Relaxed structures: W3Re

One point defect at a time was put into W3Re: W vacancy; Re-on-W antisite; Re vacancy. The perfect cell has 32 atoms. Its lattice was held, and the atoms relaxed.

A neutral W vacancy in W3Re (Pm-3n), 32-atom cell, relaxed in PBEsol (GPAW):
{"group": "I-4m2", "cell": {"a": 9.986, "c": 9.986}, "sites": [["Re", "8i", 0, 0.2513, 0.8736], ["Re", "8i", 0, 0.2514, 0.3759], ["W", "2a", 0, 0, 0], ["W", "2b", 0, 0, 0.5], ["W", "2c", 0, 0.5, 0.25], ["W", "4e", 0, 0, 0.2512], ["W", "4f", 0, 0.5, 0.5141], ["W", "16j", 0.1249, 0.251, 0.1253], ["W", "16j", 0.1249, 0.2518, 0.627]]}

A neutral Re-on-W antisite in W3Re (Pm-3n), 32-atom cell, relaxed in PBEsol (GPAW):
{"group": "I-4m2", "cell": {"a": 9.986, "c": 9.986}, "sites": [["Re", "2d", 0, 0.5, 0.75], ["Re", "8i", 0, 0.2502, 0.3748], ["Re", "8i", 0, 0.2507, 0.8752], ["W", "2a", 0, 0, 0], ["W", "2b", 0, 0, 0.5], ["W", "2c", 0, 0.5, 0.25], ["W", "4e", 0, 0, 0.2498], ["W", "4f", 0, 0.5, 0.5005], ["W", "16j", 0.125, 0.2504, 0.6248], ["W", "16j", 0.1251, 0.2496, 0.1251]]}

A neutral Re vacancy in W3Re (Pm-3n), 32-atom cell, relaxed in PBEsol (GPAW):
{"group": "Im-3", "cell": {"a": 9.986}, "sites": [["Re", "6b", 0, 0, 0.5], ["Re", "8c", 0.25, 0.25, 0.25], ["W", "24g", 0, 0.1246, 0.2451], ["W", "24g", 0, 0.3751, 0.2507]]}
